Crystal record: In6AlSb7 (R3m)

The starting structure is that of InSb (F-43m), with 1/7 of the In replaced by Al in one ordered arrangement.

We optimised the atoms and lattice with plane-wave r2SCAN in VASP, keeping the symmetry. We then ran the hybrid HSE06 (VASP) on the result. For comparison we relaxed it with PBEsol (VASP) and the machine-learned potential PET-OMAD-S.

Computing times, on virtual CPUs of a shared Intel Xeon server
Method | k-points | One run
r2SCAN (VASP) | 6×6×6 | 4.2 min on 8 CPUs
PBEsol (VASP) | 6×6×6 | 2.6 min on 6 CPUs
HSE06 (VASP) | 3×3×3 | 9.8 min on 16 CPUs
PET-OMAD-S | n/a | under 1 s on 1 CPU
One run is the wall time to compute the 14-atom cell from scratch, at fixed geometry with those k-points, plus any analysis of its bands, orbitals and charges, which differs between methods.

Spin-orbit coupling is left out of the properties listed below, though the crystal holds Sb. A review of the runs doubts the band gap from HSE06 (VASP), as the k-mesh, or the interpolation on it, may be too coarse.

The crystal is trigonal (R3m). Its primitive cell in POSCAR format:
In6AlSb7
1.0
0 3.9839 2.3001
0 0 4.6002
26.2654 1.328 -2.3001
Al In Sb
1 6 7
Direct
0 0.9999 0.9999
0.2872 0.4257 0.1385
0.5723 0.8554 0.283
0.8574 0.2851 0.4277
0.1426 0.7149 0.5723
0.4277 0.1446 0.7169
0.7128 0.5745 0.8617
0.9661 0.0678 0.1017
0.2512 0.4976 0.2464
0.5363 0.9273 0.391
0.8215 0.3571 0.5356
0.1066 0.7868 0.6803
0.3917 0.2166 0.8249
0.6766 0.6467 0.9701

Al has 4 Sb at 2.67 to 2.77 Å; In has 4 Sb at 2.83 to 2.85 Å.

Property | r2SCAN | HSE06 | PBEsol | PET-OMAD-S
Band gap (eV) | 0.22 | 0.54 | 0.00 | n/a
Formation energy (eV/atom) | −0.236 | n/a | −0.069 | −0.075
Volume per atom (Å³) | 34.38 | n/a | 33.87 | 33.79
Bulk modulus (GPa) | n/a | n/a | n/a | 44

The r2SCAN gap is so narrow that the bands may be crossed or inverted. mBJ in the program VASP has no result, as it failed a test of convergence.

At 0 K, PET-OMAD-S finds no imaginary vibration in a supercell of 56 atoms.